Relaxed structures: Hf3Ni4As4

In Hf3Ni4As4, one As atom in 12 (site 1 of 4) was replaced by Si or Sn. All runs used one cell of 33 atoms, in which the atoms and the lattice relaxed.

Hf3Ni4As4 (P1), relaxed in r2SCAN:
33
Lattice="6.3824 -3.7885 -0.0037 -0.0065 3.7888 7.1828 -6.3825 -7.5771 0.0032" pbc="T T T"
Hf -0.008 -7.577 0.006
Hf -0.008 -3.789 0.007
Hf 6.374 -3.789 0.003
As -1.78 -9.471 0.566
As -1.78 -5.683 0.566
As -1.78 -1.894 0.566
Ni -4.198 -5.682 0.859
Ni 2.185 -5.682 0.855
Ni 2.185 -1.894 0.855
Ni -2.584 -7.577 1.728
Ni -2.584 -3.789 1.728
Ni 3.798 -3.789 1.725
As 1.36 -7.576 2.195
As 1.36 -3.788 2.195
As 1.36 0.001 2.195
Hf -3.485 -5.683 3.515
Hf 2.897 -5.683 3.512
Hf 2.897 -1.894 3.512
As -1.586 -7.577 3.941
As -1.586 -3.788 3.941
As -1.586 0 3.941
Ni 0.772 -7.577 4.473
Ni 0.772 -3.789 4.473
Ni 0.772 0 4.473
Ni -1.115 -5.683 5.317
Ni -1.115 -1.894 5.318
Ni 5.267 -1.894 5.314
As 1.335 -5.683 5.76
As 1.335 -1.894 5.761
As 1.335 1.894 5.761
Hf -3.147 -3.788 6.225
Hf 3.235 -3.788 6.222
Hf 3.235 0 6.222

Hf3Ni4As4 (P1), relaxed in PBEsol:
33
Lattice="6.3223 -3.7617 0.0066 0.0051 3.762 7.1643 -6.3224 -7.5235 -0.0071" pbc="T T T"
Hf -0.007 -7.524 0.004
Hf -0.007 -3.762 0.004
Hf 6.316 -3.762 0.011
As -1.767 -9.404 0.562
As -1.767 -5.643 0.562
As -1.767 -1.881 0.562
Ni -4.171 -5.642 0.858
Ni 2.151 -5.642 0.865
Ni 2.151 -1.88 0.865
Ni -2.559 -7.524 1.72
Ni -2.559 -3.762 1.72
Ni 3.764 -3.762 1.726
As 1.331 -7.523 2.2
As 1.331 -3.761 2.2
As 1.331 0.001 2.2
Hf -3.447 -5.643 3.509
Hf 2.876 -5.643 3.516
Hf 2.876 -1.881 3.516
As -1.55 -7.523 3.911
As -1.55 -3.761 3.912
As -1.55 0 3.912
Ni 0.774 -7.524 4.467
Ni 0.774 -3.762 4.467
Ni 0.774 0 4.467
Ni -1.083 -5.642 5.292
Ni -1.083 -1.881 5.293
Ni 5.24 -1.881 5.299
As 1.335 -5.643 5.755
As 1.335 -1.881 5.755
As 1.335 1.881 5.755
Hf -3.101 -3.761 6.195
Hf 3.221 -3.761 6.202
Hf 3.221 0 6.202

Hf3Ni4As4 (P1), relaxed in HSE06:
33
Lattice="6.3878 -3.7937 0.0188 0.0188 3.7941 7.1674 -6.3879 -7.5876 -0.0193" pbc="T T T"
Hf -0.012 -7.588 0.018
Hf -0.012 -3.794 0.018
Hf 6.376 -3.794 0.037
As -1.795 -9.485 0.532
As -1.795 -5.691 0.532
As -1.795 -1.897 0.532
Ni -4.222 -5.69 0.838
Ni 2.166 -5.69 0.857
Ni 2.166 -1.896 0.857
Ni -2.545 -7.588 1.721
Ni -2.545 -3.794 1.721
Ni 3.843 -3.794 1.74
As 1.383 -7.587 2.196
As 1.383 -3.793 2.196
As 1.383 0.001 2.196
Hf -3.474 -5.691 3.478
Hf 2.914 -5.691 3.497
Hf 2.914 -1.897 3.497
As -1.585 -7.587 3.942
As -1.585 -3.793 3.942
As -1.585 0 3.942
Ni 0.788 -7.588 4.474
Ni 0.788 -3.794 4.475
Ni 0.788 0 4.475
Ni -1.088 -5.69 5.296
Ni -1.088 -1.897 5.296
Ni 5.3 -1.896 5.315
As 1.358 -5.691 5.754
As 1.358 -1.897 5.754
As 1.359 1.897 5.754
Hf -3.136 -3.793 6.212
Hf 3.252 -3.793 6.231
Hf 3.252 0 6.231

Hf3Ni4As4 (P1), relaxed in HISS:
33
Lattice="6.3706 -3.7864 0.0205 0.0207 3.7869 7.1248 -6.3708 -7.5731 -0.0211" pbc="T T T"
Hf -0.017 -7.573 0.021
Hf -0.017 -3.787 0.021
Hf 6.354 -3.787 0.042
As -1.794 -9.466 0.524
As -1.794 -5.68 0.524
As -1.794 -1.893 0.525
Ni -4.216 -5.679 0.824
Ni 2.155 -5.679 0.844
Ni 2.155 -1.893 0.845
Ni -2.523 -7.573 1.711
Ni -2.523 -3.787 1.712
Ni 3.848 -3.787 1.732
As 1.394 -7.572 2.179
As 1.394 -3.786 2.179
As 1.394 0.001 2.179
Hf -3.46 -5.68 3.446
Hf 2.911 -5.68 3.467
Hf 2.911 -1.893 3.467
As -1.586 -7.573 3.929
As -1.586 -3.786 3.929
As -1.586 0 3.929
Ni 0.793 -7.573 4.45
Ni 0.793 -3.787 4.45
Ni 0.793 0 4.45
Ni -1.092 -5.679 5.271
Ni -1.092 -1.893 5.271
Ni 5.279 -1.893 5.292
As 1.353 -5.68 5.717
As 1.353 -1.893 5.717
As 1.353 1.893 5.717
Hf -3.133 -3.786 6.18
Hf 3.238 -3.786 6.2
Hf 3.238 0 6.201

Si substituting for As (site 1 of 4) in Hf3Ni4As4 (P1), 1 in 12, relaxed in r2SCAN:
33
Lattice="6.3692 -3.7864 0.0221 0.022 3.7855 7.1691 -6.3681 -7.5708 -0.0218" pbc="T T T"
Hf -0.009 -7.567 0.038
Hf -0.008 -3.79 0.023
Hf 6.347 -3.786 0.022
As -1.787 -1.9 0.546
As -1.785 -9.457 0.553
As -1.79 -5.679 0.561
Ni -4.209 -5.678 0.841
Ni 2.154 -5.69 0.88
Ni 2.168 -1.884 0.857
Ni -2.576 -3.784 1.716
Ni 3.805 -3.79 1.729
Ni -2.533 -7.569 1.766
As 1.363 -7.585 2.231
As 1.388 -3.773 2.204
As 1.371 -0.003 2.186
Hf -3.436 -5.723 3.496
Hf 2.915 -5.678 3.513
Hf 2.939 -1.85 3.514
Si -1.507 -7.569 3.919
As -1.559 -3.797 3.924
As -1.552 0.01 3.919
Ni 0.742 -7.568 4.487
Ni 0.785 -3.784 4.477
Ni 0.787 -0.006 4.467
Ni -1.101 -5.713 5.27
Ni -1.102 -1.894 5.302
Ni 5.271 -1.856 5.285
As 1.349 -5.676 5.754
As 1.354 -1.893 5.762
As 1.35 1.891 5.753
Hf -3.115 -3.788 6.201
Hf 3.25 -3.782 6.215
Hf 3.266 -0.002 6.194

Si substituting for As (site 1 of 4) in Hf3Ni4As4 (P1), 1 in 12, relaxed in PBEsol:
33
Lattice="6.3083 -3.7593 0.0321 0.033 3.7586 7.1534 -6.3071 -7.5166 -0.0319" pbc="T T T"
Hf -0.008 -7.512 0.034
Hf -0.007 -3.763 0.021
Hf 6.291 -3.759 0.034
As -1.772 -9.39 0.547
As -1.774 -1.885 0.54
As -1.779 -5.638 0.555
Ni -4.18 -5.637 0.842
Ni 2.123 -5.648 0.89
Ni 2.136 -1.872 0.868
Ni -2.516 -7.515 1.75
Ni -2.551 -3.757 1.708
Ni 3.768 -3.762 1.732
As 1.33 -7.529 2.235
As 1.355 -3.747 2.21
As 1.341 -0.004 2.196
Hf -3.403 -5.673 3.491
Hf 2.89 -5.638 3.52
Hf 2.91 -1.845 3.519
Si -1.472 -7.514 3.886
As -1.522 -3.769 3.892
As -1.517 0.009 3.89
Ni 0.758 -7.514 4.484
Ni 0.787 -3.755 4.473
Ni 0.789 -0.006 4.465
Ni -1.067 -5.666 5.25
Ni -1.066 -1.881 5.276
Ni 5.244 -1.848 5.275
As 1.348 -5.635 5.753
As 1.354 -1.879 5.76
As 1.349 1.876 5.751
Hf -3.069 -3.761 6.171
Hf 3.236 -3.755 6.197
Hf 3.252 -0.001 6.179

Si substituting for As (site 1 of 4) in Hf3Ni4As4 (P1), 1 in 12, relaxed in HSE06:
33
Lattice="6.3765 -3.7925 0.0519 0.0554 3.7914 7.1506 -6.3749 -7.5823 -0.0516" pbc="T T T"
Hf -0.013 -3.797 0.041
Hf -0.017 -7.576 0.059
Hf 6.349 -3.792 0.072
As -1.807 -9.473 0.512
As -1.813 -5.686 0.519
As -1.806 -1.903 0.507
Ni -4.242 -5.685 0.812
Ni 2.132 -5.698 0.883
Ni 2.142 -1.89 0.859
Ni -2.489 -7.581 1.744
Ni -2.529 -3.789 1.704
Ni 3.858 -3.797 1.749
As 1.399 -7.597 2.234
As 1.422 -3.779 2.209
As 1.406 -0.003 2.192
Hf -3.419 -5.73 3.451
Hf 2.938 -5.686 3.499
Hf 2.963 -1.855 3.499
Si -1.492 -7.58 3.908
As -1.548 -3.804 3.916
As -1.541 0.011 3.914
Ni 0.763 -7.579 4.491
Ni 0.803 -3.792 4.483
Ni 0.802 -0.005 4.474
Ni -1.064 -5.717 5.251
Ni -1.068 -1.898 5.275
Ni 5.315 -1.863 5.295
As 1.378 -5.685 5.747
As 1.378 1.894 5.746
As 1.382 -1.897 5.755
Hf -3.099 -3.795 6.175
Hf 3.271 -3.786 6.221
Hf 3.287 -0.002 6.202

Si substituting for As (site 1 of 4) in Hf3Ni4As4 (P1), 1 in 12, relaxed in HISS:
33
Lattice="6.3564 -3.7866 0.0559 0.06 3.7856 7.1092 -6.3553 -7.5712 -0.0554" pbc="T T T"
Hf -0.017 -3.792 0.046
Hf -0.023 -7.565 0.067
Hf 6.323 -3.787 0.079
As -1.805 -9.459 0.504
As -1.812 -5.677 0.509
As -1.804 -1.9 0.499
Ni -4.237 -5.676 0.796
Ni 2.127 -1.887 0.847
Ni 2.117 -5.689 0.872
Ni -2.464 -7.57 1.73
Ni -2.505 -3.784 1.692
Ni 3.862 -3.79 1.74
As 1.413 -7.586 2.219
As 1.434 -3.772 2.196
As 1.42 -0.003 2.176
Hf -3.4 -5.725 3.42
Hf 2.935 -5.677 3.471
Hf 2.96 -1.849 3.472
Si -1.485 -7.569 3.896
As -1.547 -3.799 3.902
As -1.541 0.011 3.9
Ni 0.769 -7.567 4.47
Ni 0.806 -3.787 4.462
Ni 0.802 -0.005 4.451
Ni -1.063 -5.707 5.228
Ni -1.068 -1.895 5.251
Ni 5.294 -1.861 5.278
As 1.375 -5.677 5.709
As 1.378 -1.894 5.718
As 1.374 1.891 5.708
Hf -3.093 -3.79 6.143
Hf 3.256 -3.78 6.193
Hf 3.272 -0.002 6.172

Sn substituting for As (site 1 of 4) in Hf3Ni4As4 (P1), 1 in 12, relaxed in r2SCAN:
33
Lattice="6.4153 -3.802 0.0485 0.0509 3.8001 7.1993 -6.4126 -7.5996 -0.0478" pbc="T T T"
Hf -0.017 -3.822 0.048
Hf -0.036 -7.585 0.073
As -1.811 -9.505 0.537
As -1.831 -5.694 0.523
As -1.791 -1.901 0.554
Ni -4.257 -5.688 0.822
Ni 2.186 -5.707 0.899
Ni 2.169 -1.909 0.865
Ni -2.655 -7.601 1.626
Ni -2.557 -3.796 1.704
Ni 3.831 -3.803 1.751
As 1.434 -7.598 2.23
As 1.397 -3.804 2.228
As 1.365 -0.007 2.206
Hf -3.497 -5.708 3.486
Hf 2.962 -5.69 3.55
Hf 2.891 -1.908 3.537
Sn -1.352 -7.609 3.792
As -1.55 -3.803 3.911
As -1.566 0.012 3.928
Ni 1.023 -7.596 4.545
Ni 0.789 -3.785 4.512
Ni 0.795 -0.021 4.495
Ni -1.111 -1.901 5.315
Ni -1.087 -5.62 5.364
Ni 5.345 -1.979 5.42
As 1.383 -5.662 5.809
As 1.366 -1.904 5.813
As 1.385 1.864 5.81
Hf -3.115 -3.805 6.184
Hf 3.293 -3.78 6.261
Hf 3.3 -0.016 6.259
Hf 6.446 0.006 7.244

Sn substituting for As (site 1 of 4) in Hf3Ni4As4 (P1), 1 in 12, relaxed in PBEsol:
33
Lattice="6.3585 -3.7733 0.0634 0.0676 3.7718 7.1791 -6.3561 -7.5427 -0.063" pbc="T T T"
Hf -0.014 -3.793 0.049
Hf -0.035 -7.528 0.076
Hf 6.342 -3.766 0.065
As -1.802 -9.434 0.526
As -1.822 -5.652 0.513
As -1.779 -1.886 0.542
Ni -4.234 -5.643 0.82
Ni 2.158 -5.663 0.911
Ni 2.135 -1.9 0.876
Ni -2.647 -7.545 1.609
Ni -2.531 -3.768 1.694
Ni 3.798 -3.774 1.755
As 1.412 -7.537 2.239
As 1.368 -3.778 2.236
As 1.335 -0.009 2.217
Hf -3.459 -5.661 3.475
Hf 2.872 -1.9 3.54
Hf 2.947 -5.644 3.557
Sn -1.319 -7.553 3.74
As -1.513 -3.777 3.881
As -1.524 0.016 3.896
Ni 1.016 -7.538 4.545
Ni 0.793 -3.756 4.51
Ni 0.802 -0.021 4.493
Ni -1.045 -5.587 5.335
Ni -1.063 -1.886 5.286
Ni 5.33 -1.955 5.406
As 1.387 -5.619 5.804
As 1.374 -1.89 5.81
As 1.391 1.85 5.804
Hf -3.067 -3.776 6.151
Hf 3.286 -3.752 6.241
Hf 3.297 -0.016 6.236

Sn substituting for As (site 1 of 4) in Hf3Ni4As4 (P1), 1 in 12, relaxed in HSE06:
33
Lattice="6.4215 -3.8063 0.085 0.0922 3.8045 7.1809 -6.419 -7.6083 -0.0844" pbc="T T T"
Hf -0.045 -7.594 0.099
Hf -0.021 -3.825 0.067
Hf 6.394 -3.799 0.109
As -1.834 -9.518 0.493
As -1.853 -5.698 0.479
As -1.816 -1.904 0.507
Ni -4.289 -5.696 0.792
Ni 2.161 -5.714 0.907
Ni 2.142 -1.91 0.872
Ni -2.619 -7.61 1.603
Ni -2.508 -3.801 1.694
Ni 3.886 -3.807 1.775
As 1.468 -7.606 2.241
As 1.431 -3.809 2.234
As 1.399 -0.007 2.216
Hf -3.478 -5.713 3.435
Hf 2.992 -5.695 3.538
Hf 2.916 -1.912 3.523
Sn -1.331 -7.617 3.771
As -1.535 -3.811 3.901
As -1.55 0.016 3.919
Ni 0.813 -3.79 4.519
Ni 0.821 -0.022 4.505
Ni 1.031 -7.604 4.556
Ni -1.032 -5.627 5.335
Ni -1.063 -1.905 5.282
Ni 5.406 -1.979 5.428
As 1.418 -5.671 5.803
As 1.403 -1.908 5.811
As 1.421 1.87 5.804
Hf -3.091 -3.81 6.157
Hf 3.321 -3.785 6.27
Hf 3.327 -0.015 6.271

Sn substituting for As (site 1 of 4) in Hf3Ni4As4 (P1), 1 in 12, relaxed in HISS:
33
Lattice="6.3998 -3.8008 0.0886 0.0965 3.7994 7.1391 -6.3979 -7.5984 -0.088" pbc="T T T"
Hf -0.053 -7.584 0.105
Hf -0.027 -3.819 0.07
Hf 6.366 -3.794 0.117
As -1.832 -9.506 0.484
As -1.85 -5.689 0.472
As -1.815 -1.902 0.5
Ni -4.283 -5.688 0.779
Ni 2.144 -5.707 0.895
Ni 2.128 -1.906 0.861
Ni -2.592 -7.599 1.589
Ni -2.484 -3.796 1.683
Ni 3.891 -3.802 1.768
As 1.477 -7.596 2.226
As 1.444 -3.804 2.218
As 1.412 -0.006 2.2
Hf -3.459 -5.705 3.404
Hf 2.988 -5.689 3.51
Hf 2.912 -1.908 3.495
Sn -1.324 -7.608 3.758
As -1.53 -3.806 3.889
As -1.549 0.016 3.906
Ni 1.035 -7.593 4.531
Ni 0.822 -3.787 4.495
Ni 0.824 -0.021 4.482
Ni -1.03 -5.619 5.307
Ni -1.068 -1.902 5.258
Ni 5.384 -1.977 5.406
As 1.415 -5.664 5.767
As 1.397 -1.905 5.773
As 1.417 1.869 5.766
Hf -3.083 -3.806 6.123
Hf 3.306 -3.779 6.242
Hf 3.311 -0.016 6.242
